Relaxed structures: GeTe

The amount of Ga in a sheet of GeTe was varied, by putting it in place of one Ge atom in cells of 36, 16 and 8 atoms. In each cell the atoms and the in-plane lattice relaxed.

Ga substituting for Ge in a sheet of GeTe, 5.56% Ga, relaxed in PBEsol (GPAW):
36
Lattice="12.747 0 0 0 12.3648 0 0 0 15.8162" pbc="T T F"
Te 2.287 3.104 6.338
Te 2.287 11.322 6.338
Te 6.531 3.103 6.386
Te 10.799 3.072 6.376
Te 2.307 7.213 6.378
Te 6.525 7.213 6.388
Te 10.761 7.213 6.382
Te 6.531 11.323 6.386
Te 10.799 11.354 6.376
Ga 0.295 1.03 6.731
Ge 4.591 1.03 6.735
Ge 8.858 1.03 6.745
Ge 0.368 5.141 6.73
Ge 0.368 9.284 6.73
Ge 4.576 5.147 6.754
Ge 8.858 5.131 6.763
Ge 4.576 9.279 6.754
Ge 8.858 9.295 6.763
Ge 2.442 3.065 9.025
Ge 2.442 11.36 9.025
Ge 6.729 3.1 9.081
Ge 11.006 3.06 9.078
Ge 2.492 7.213 9.078
Ge 6.703 7.213 9.071
Ge 10.973 7.213 9.068
Ge 6.729 11.325 9.081
Ge 11.006 11.365 9.078
Te 4.39 1.03 9.423
Te 8.665 1.03 9.444
Te 0.165 5.144 9.427
Te 0.165 9.282 9.427
Te 0.149 1.03 9.524
Te 4.4 5.145 9.451
Te 8.652 5.154 9.453
Te 4.4 9.281 9.451
Te 8.652 9.271 9.453

Ga substituting for Ge in a sheet of GeTe, 12.5% Ga, relaxed in PBEsol (GPAW):
16
Lattice="4.1219 8.3049 0 -8.2439 0 0 0 0 15.8162" pbc="T T F"
Te -5.937 3.103 6.345
Te -1.816 3.103 6.344
Te -1.815 7.278 6.345
Te 2.306 7.278 6.344
Ge -3.875 1.038 6.745
Ga 0.244 1.038 6.786
Ge -3.876 5.151 6.754
Ge 0.246 5.23 6.754
Ge -5.962 3.09 9.049
Ge -1.788 3.09 9.048
Ge -1.841 7.291 9.049
Ge 2.334 7.291 9.048
Te -3.875 1.038 9.459
Te -3.877 5.148 9.455
Te 0.245 5.233 9.455
Te 0.245 1.038 9.551

Ga substituting for Ge in a sheet of GeTe, 25% Ga, relaxed in PBEsol (GPAW):
8
Lattice="4.1295 4.1142 0 -4.1295 4.1142 0 0 0 15.8162" pbc="T T F"
Te -1.836 3.067 6.328
Te 2.294 3.105 6.328
Ge 0.266 5.143 6.733
Ga 0.268 1.029 6.761
Ge -1.769 3.093 9.069
Ge 2.361 3.078 9.069
Te 0.2 1.029 9.512
Te 0.188 5.143 9.466
